Relaxed structures: Co2PtCu4

Biaxial strain was applied to Co2PtCu4 in the (0001) plane. Positive strain is tensile. The atoms and the rest of the lattice relaxed, so that the only stress is the imposed one.

Co2PtCu4 (R3m), -1.2% biaxial strain in the (0001) plane, spin-polarized, relaxed in PBEsol:
{"group": "R3m", "cell": {"a": 2.547, "c": 43.648}, "sites": [["Co", "3a", 0, 0, 0.5688], ["Co", "3a", 0, 0, 0.7159], ["Cu", "3a", 0, 0, 0.0032], ["Cu", "3a", 0, 0, 0.1424], ["Cu", "3a", 0, 0, 0.4289], ["Cu", "3a", 0, 0, 0.8559], ["Pt", "3a", 0, 0, 0.285]]}

Co2PtCu4 (R3m), -2.4% biaxial strain in the (0001) plane, spin-polarized, relaxed in PBEsol:
{"group": "R3m", "cell": {"a": 2.516, "c": 44.055}, "sites": [["Co", "3a", 0, 0, 0.2841], ["Co", "3a", 0, 0, 0.4313], ["Cu", "3a", 0, 0, 0.1441], ["Cu", "3a", 0, 0, 0.5712], ["Cu", "3a", 0, 0, 0.8576], ["Cu", "3a", 0, 0, 0.9968], ["Pt", "3a", 0, 0, 0.715]]}

Co2PtCu4 (R3m), -3.6% biaxial strain in the (0001) plane, spin-polarized, relaxed in PBEsol:
{"group": "R3m", "cell": {"a": 2.485, "c": 44.47}, "sites": [["Co", "3a", 0, 0, 0.5687], ["Co", "3a", 0, 0, 0.7159], ["Cu", "3a", 0, 0, 0.0033], ["Cu", "3a", 0, 0, 0.1424], ["Cu", "3a", 0, 0, 0.4288], ["Cu", "3a", 0, 0, 0.8559], ["Pt", "3a", 0, 0, 0.285]]}

Co2PtCu4 (R3m), -3.6% biaxial strain in the (0001) plane, other dimensions held, spin-polarized, relaxed in PBEsol:
{"group": "R3m", "cell": {"a": 2.485, "c": 43.264}, "sites": [["Co", "3a", 0, 0, 0.5685], ["Co", "3a", 0, 0, 0.7161], ["Cu", "3a", 0, 0, 0.0034], ["Cu", "3a", 0, 0, 0.1423], ["Cu", "3a", 0, 0, 0.429], ["Cu", "3a", 0, 0, 0.8557], ["Pt", "3a", 0, 0, 0.2851]]}
